Relaxed structures: Ca2MnBiO6

Films of Ca2MnBiO6 with (010) faces were cut to different thicknesses. Each has the bulk's composition, and bare surfaces. Indices refer to the conventional cell of the ordered crystal (C2/m). The in-plane lattice was held at the bulk's, and all atoms relaxed.

Ca2MnBiO6 (C2/m), spin-polarized, not the ground state, relaxed in r2SCAN+rVV10:
{"group": "C2/m", "cell": {"a": 9.498, "b": 5.565, "c": 5.603, "beta": 124.07}, "sites": [["Bi", "2a", 0, 0, 0], ["Ca", "4i", 0.2451, 0, 0.723], ["Mn", "2d", 0, 0.5, 0.5], ["O", "4i", 0.2307, 0.5, 0.8392], ["O", "8j", 0.062, 0.262, 0.3308]]}

The (010) surface of Ca2MnBiO6 (C2/m), 5.6 Å film, spin-polarized, not the ground state, relaxed in r2SCAN:
20
Lattice="7.9001 0.0481 0 -0.2295 5.6083 0 0 0 18.4106" pbc="T T F"
O 7.474 1.499 6.966
O 0.197 4.157 6.966
Bi 3.835 2.828 7.402
Mn -0.115 2.804 7.884
O 1.735 2.307 8.022
O 5.936 3.349 8.022
Ca 1.729 0.034 8.191
Ca 5.942 5.623 8.191
O 4.257 1.318 8.792
O 3.414 4.339 8.792
O 7.478 1.559 9.618
O 0.192 4.098 9.618
Ca 2.107 2.795 10.22
Ca 5.564 2.862 10.22
O 2.1 0.521 10.388
O 5.57 5.136 10.388
Mn 3.95 0.024 10.527
Bi 0 0 11.008
O 4.262 1.377 11.444
O 3.409 4.279 11.444

The (010) surface of Ca2MnBiO6 (C2/m), 5.6 Å film, spin-polarized, not the ground state, relaxed in PBEsol:
20
Lattice="7.8942 -0.0019 0 -0.2647 5.599 0 0 0 18.4106" pbc="T T F"
O 7.415 1.459 6.965
O 0.214 4.138 6.965
Bi 3.815 2.799 7.407
Mn -0.132 2.8 7.884
O 1.713 2.267 8.019
O 5.917 3.33 8.019
Ca 1.743 0.01 8.213
Ca 5.886 5.587 8.213
O 4.255 1.279 8.799
O 3.374 4.318 8.799
O 7.454 1.517 9.612
O 0.176 4.08 9.612
Ca 2.072 2.788 10.198
Ca 5.558 2.809 10.198
O 2.102 0.532 10.392
O 5.528 5.066 10.392
Mn 3.947 -0.001 10.526
Bi 0 0 11.003
O 4.293 1.337 11.445
O 3.336 4.26 11.445

The (010) surface of Ca2MnBiO6 (C2/m), 5.6 Å film, spin-polarized, not the ground state, relaxed in r2SCAN+rVV10:
20
Lattice="7.8708 0.0461 0 -0.23 5.5993 0 0 0 18.4106" pbc="T T F"
O 7.448 1.492 6.971
O 0.193 4.153 6.971
Bi 3.82 2.823 7.402
Mn -0.115 2.8 7.89
O 1.73 2.306 8.027
O 5.911 3.34 8.027
Ca 1.722 0.035 8.189
Ca 5.919 5.611 8.189
O 4.238 1.312 8.794
O 3.403 4.333 8.794
O 7.453 1.556 9.616
O 0.188 4.089 9.616
Ca 2.098 2.788 10.221
Ca 5.543 2.857 10.221
O 2.09 0.517 10.384
O 5.551 5.128 10.384
Mn 3.935 0.023 10.521
Bi 0 0 11.008
O 4.243 1.377 11.44
O 3.397 4.269 11.44

The (010) surface of Ca2MnBiO6 (C2/m), 8.3 Å film, spin-polarized, not the ground state, relaxed in r2SCAN:
30
Lattice="7.9001 0.0481 0 -0.2295 5.6083 0 0 0 21.192" pbc="T T F"
O 7.508 1.478 6.719
O 0.163 4.179 6.719
Mn -0.115 2.804 7.683
Bi 3.835 2.828 7.777
Ca 1.65 0.037 7.917
Ca 6.021 5.619 7.917
O 1.73 2.296 8.06
O 5.941 3.36 8.06
O 4.378 1.311 9.184
O 7.436 1.489 9.238
O 0.234 4.167 9.238
O 3.292 4.346 9.184
Bi 0 0 10.596
Mn 3.95 0.024 10.596
O 2.105 0.574 10.596
Ca 5.917 2.744 10.596
Ca 1.753 2.913 10.596
O 5.566 5.083 10.596
O 4.378 1.311 12.008
O 7.436 1.489 11.954
O 0.234 4.167 11.954
O 3.292 4.346 12.008
O 1.73 2.296 13.132
O 5.941 3.36 13.132
Ca 1.65 0.037 13.275
Ca 6.021 5.619 13.275
Bi 3.835 2.828 13.415
Mn -0.115 2.804 13.509
O 7.508 1.478 14.473
O 0.163 4.179 14.473

The (010) surface of Ca2MnBiO6 (C2/m), 8.3 Å film, spin-polarized, not the ground state, relaxed in PBEsol:
30
Lattice="7.8942 -0.0019 0 -0.2647 5.599 0 0 0 21.192" pbc="T T F"
O 7.339 1.478 6.728
O 0.29 4.119 6.728
Mn -0.132 2.8 7.667
Bi 3.815 2.799 7.765
Ca 6.142 0.055 8.035
O 1.7 2.198 8
O 5.929 3.399 8
Ca 1.488 5.542 8.035
O 4.377 1.282 9.177
O 7.398 1.529 9.228
O 0.231 4.068 9.228
O 3.253 4.315 9.177
Bi 0 0 10.596
Mn 3.947 -0.001 10.596
O 2.136 0.556 10.596
Ca 5.933 2.729 10.596
Ca 1.696 2.868 10.596
O 5.494 5.041 10.596
O 4.377 1.282 12.015
O 7.398 1.529 11.964
O 0.231 4.068 11.964
O 3.253 4.315 12.015
Ca 6.142 0.055 13.157
O 1.7 2.198 13.192
O 5.929 3.399 13.192
Ca 1.488 5.542 13.157
Bi 3.815 2.799 13.427
Mn -0.132 2.8 13.525
O 7.339 1.478 14.464
O 0.29 4.119 14.464

The (010) surface of Ca2MnBiO6 (C2/m), 8.3 Å film, spin-polarized, not the ground state, relaxed in r2SCAN+rVV10:
30
Lattice="7.8708 0.0461 0 -0.23 5.5993 0 0 0 21.192" pbc="T T F"
O 7.477 1.473 6.732
O 0.164 4.172 6.732
Mn -0.115 2.8 7.697
Bi 3.82 2.823 7.775
Ca 1.652 0.034 7.93
Ca 5.989 5.611 7.93
O 1.725 2.29 8.08
O 5.916 3.355 8.08
O 4.359 1.308 9.186
O 7.406 1.489 9.244
O 0.234 4.156 9.244
O 3.282 4.338 9.186
Bi 0 0 10.596
Mn 3.935 0.023 10.596
O 2.096 0.57 10.596
Ca 5.891 2.742 10.596
Ca 1.75 2.904 10.596
O 5.544 5.075 10.596
O 7.406 1.489 11.948
O 0.234 4.156 11.948
O 4.359 1.308 12.006
O 3.282 4.338 12.006
O 1.725 2.29 13.112
O 5.916 3.355 13.112
Ca 1.652 0.034 13.262
Ca 5.989 5.611 13.262
Bi 3.82 2.823 13.417
Mn -0.115 2.8 13.495
O 7.477 1.473 14.46
O 0.164 4.172 14.46

The (010) surface of Ca2MnBiO6 (C2/m), 11.1 Å film, spin-polarized, not the ground state, relaxed in r2SCAN:
40
Lattice="7.9001 0.0481 0 -0.2295 5.6083 0 0 0 23.9734" pbc="T T F"
O 7.499 1.471 6.816
O 0.172 4.186 6.816
Bi 3.835 2.828 7.535
Mn -0.115 2.804 7.728
O 1.742 2.338 8.01
O 5.929 3.318 8.01
Ca 1.615 0.08 8.097
Ca 6.056 5.577 8.097
O 4.363 1.298 8.928
O 3.307 4.358 8.928
O 7.575 1.502 9.382
O 0.095 4.155 9.382
Ca 5.896 2.746 10.298
Ca 1.774 2.911 10.298
Mn 3.95 0.024 10.391
O 2.112 0.592 10.453
O 5.559 5.065 10.453
Bi 0 0 10.907
O 4.448 1.333 11.648
O 3.223 4.323 11.648
O 7.288 1.543 12.325
O 0.383 4.114 12.325
Bi 3.835 2.828 13.066
O 1.723 2.237 13.52
O 5.947 3.42 13.52
Mn -0.115 2.804 13.583
Ca 5.839 0.131 13.675
Ca 1.831 5.526 13.675
O 4.16 1.375 14.591
O 3.511 4.282 14.591
O 7.372 1.578 15.046
O 0.299 4.078 15.046
Ca 2.221 2.748 15.876
Ca 5.45 2.908 15.876
O 2.094 0.49 15.963
O 5.577 5.166 15.963
Mn 3.95 0.024 16.245
Bi 0 0 16.438
O 4.236 1.406 17.158
O 3.434 4.251 17.158

The (010) surface of Ca2MnBiO6 (C2/m), 11.1 Å film, spin-polarized, not the ground state, relaxed in PBEsol (doubtful):
40
Lattice="7.8942 -0.0019 0 -0.2647 5.599 0 0 0 23.9734" pbc="T T F"
O 7.405 1.458 6.768
O 0.225 4.139 6.768
Bi 3.815 2.799 7.497
Mn -0.132 2.8 7.672
O 1.694 2.29 7.914
O 5.936 3.307 7.914
Ca 1.654 0.05 8.14
Ca 5.975 5.547 8.14
O 4.379 1.278 8.87
O 3.251 4.319 8.87
O 7.558 1.477 9.313
O 0.072 4.12 9.313
Ca 5.881 2.689 10.21
Ca 1.748 2.908 10.21
O 2.162 0.641 10.34
O 5.468 4.956 10.34
Mn 3.947 -0.001 10.413
Bi 0 0 10.927
O 4.514 1.23 11.594
O 3.116 4.368 11.594
O 7.195 1.567 12.379
O 0.434 4.03 12.379
Bi 3.815 2.799 13.047
O 1.653 2.158 13.633
Mn -0.132 2.8 13.56
O 5.977 3.44 13.633
Ca 5.828 0.107 13.763
Ca 1.802 5.49 13.763
O 4.151 1.32 14.66
O 3.478 4.277 14.66
O 7.33 1.518 15.103
O 0.299 4.079 15.103
Ca 2.16 2.748 15.834
Ca 5.469 2.849 15.834
O 2.121 0.509 16.059
O 5.508 5.088 16.059
Mn 3.947 -0.001 16.301
Bi 0 0 16.477
O 4.304 1.339 17.205
O 3.325 4.258 17.205

The (010) surface of Ca2MnBiO6 (C2/m), 11.1 Å film, spin-polarized, not the ground state, relaxed in r2SCAN+rVV10:
40
Lattice="7.8708 0.0461 0 -0.23 5.5993 0 0 0 23.9734" pbc="T T F"
O 7.472 1.463 6.833
O 0.169 4.183 6.833
Bi 3.82 2.823 7.55
Mn -0.115 2.8 7.747
O 1.737 2.336 8.034
O 5.904 3.31 8.034
Ca 1.611 0.08 8.11
Ca 6.03 5.565 8.11
O 4.347 1.294 8.945
O 3.294 4.351 8.945
O 7.548 1.498 9.393
O 0.093 4.147 9.393
Ca 5.879 2.74 10.32
Ca 1.762 2.905 10.32
Mn 3.935 0.023 10.398
O 2.103 0.593 10.47
O 5.538 5.052 10.47
Bi 0 0 10.911
O 4.435 1.326 11.658
O 3.206 4.319 11.658
O 7.256 1.542 12.315
O 0.384 4.103 12.315
Bi 3.82 2.823 13.062
O 1.718 2.23 13.504
O 5.923 3.416 13.504
Mn -0.115 2.8 13.576
Ca 5.813 0.129 13.653
Ca 1.828 5.517 13.653
O 4.144 1.371 14.58
O 3.497 4.275 14.58
O 7.344 1.575 15.029
O 0.296 4.071 15.029
O 2.084 0.487 15.939
Ca 2.21 2.743 15.864
Ca 5.431 2.903 15.864
O 5.557 5.158 15.939
Mn 3.935 0.023 16.226
Bi 0 0 16.424
O 4.219 1.406 17.14
O 3.422 4.239 17.14
